Cu5Li4 (I4/mmm)

Cu5Li4 was modelled from Au5Ag4 (I4/mmm) by replacing Ag by Li, then replacing Au by Cu.

How was it computed?
r2SCAN: meta-GGA DFT (VASP), gave the structure
PET-OMat-S: machine-learned potential, relaxed for itself
GAM: plane-wave DFT (VASP), relaxed for itself

Computing times, on virtual CPUs of a shared Intel Xeon server
Method | k-points | One run
r2SCAN (VASP) | 8×8×8 | 4.8 min on 6 CPUs
GAM (VASP) | 8×8×8 | 4.4 min on 1 CPU
PET-OMat-S | n/a | under 1 s on 1 CPU
One run is the wall time to compute the 9-atom cell from scratch, at fixed geometry with those k-points, plus any analysis of its bands, orbitals and charges, which differs between methods.

In a related crystal, the density of states at E_F still moved on a denser k-mesh. GAM is a nonseparable gradient functional of the Minnesota family, made for molecules, including those with transition metals. The density of states is a broadened average over interpolated bands, and can be 20% or more from the value at the Fermi level itself.

What does the calculation predict?
Formation energy (eV/atom): r2SCAN gives 0.015, PET-OMat-S gives −0.033, GAM gives 0.117
Volume per atom (Å³): r2SCAN gives 12.46, PET-OMat-S gives 12.64, GAM gives 13.90
Bulk modulus (GPa): PET-OMat-S gives 61
Density of states at E_F (states/eV per atom): r2SCAN gives 0.33, GAM gives 0.36

It has no band gap in r2SCAN, and the states at the Fermi level are mainly Cu d and Cu p.

What is known of its stability?
At 0 K, PET-OMat-S finds no imaginary vibration in a supercell of 72 atoms.

Where are the atoms?
The crystal is tetragonal (I4/mmm). Its primitive cell in POSCAR format:
Cu5Li4
1.0
-3.9164 3.9164 1.8278
3.9164 -3.9164 1.8278
3.9164 3.9164 -1.8278
Li Cu
4 5
Direct
0 0.3157 0.3157
0 0.6843 0.6843
0.3157 0 0.3157
0.6843 0 0.6843
0 0 0
0.3355 0.3355 0.6709
0.6646 0.6646 0.3291
0.3355 0.6646 0
0.6646 0.3355 0